Relaxed structures: Ni2GeSi

Biaxial strain was applied to Ni2GeSi in the (001) plane. Positive strain is tensile. The atoms and the rest of the lattice relaxed, so that the only stress is the imposed one.

Ni2GeSi (P21), -2% biaxial strain in the (001) plane, relaxed in PBEsol (VASP):
{"group": "P2_1", "cell": {"a": 4.494, "b": 4.435, "c": 4.755, "beta": 91.38}, "sites": [["Ge", "2a", 0.3516, 0.6561, 0.9047], ["Ni", "2a", 0.1255, 0.1506, 0.8868], ["Ni", "2a", 0.3535, 0.8518, 0.4108], ["Si", "2a", 0.1492, 0.3416, 0.4155]]}

Ni2GeSi (P21), -1% biaxial strain in the (001) plane, relaxed in PBEsol (VASP):
{"group": "P2_1", "cell": {"a": 4.54, "b": 4.48, "c": 4.672, "beta": 91.35}, "sites": [["Ge", "2a", 0.3491, 0.654, 0.9057], ["Ni", "2a", 0.1295, 0.1476, 0.8895], ["Ni", "2a", 0.3503, 0.8555, 0.4097], ["Si", "2a", 0.1513, 0.343, 0.4142]]}

Ni2GeSi (P21), +2% biaxial strain in the (001) plane, relaxed in PBEsol (VASP):
{"group": "P2_1", "cell": {"a": 4.474, "b": 4.616, "c": 4.678, "beta": 91.2}, "sites": [["Ge", "2a", 0.0959, 0.8505, 0.6582], ["Ni", "2a", 0.1095, 0.3596, 0.8597], ["Ni", "2a", 0.402, 0.1352, 0.3393], ["Si", "2a", 0.4094, 0.6547, 0.1571]]}

Ni2GeSi (P21), +2% biaxial strain in the (001) plane, other dimensions held, relaxed in PBEsol (VASP):
{"group": "P2_1", "cell": {"a": 4.599, "b": 4.616, "c": 4.678, "beta": 91.35}, "sites": [["Ge", "2a", 0.0939, 0.8487, 0.6557], ["Ni", "2a", 0.1111, 0.3595, 0.8669], ["Ni", "2a", 0.4061, 0.1359, 0.3446], ["Si", "2a", 0.4133, 0.6559, 0.1554]]}
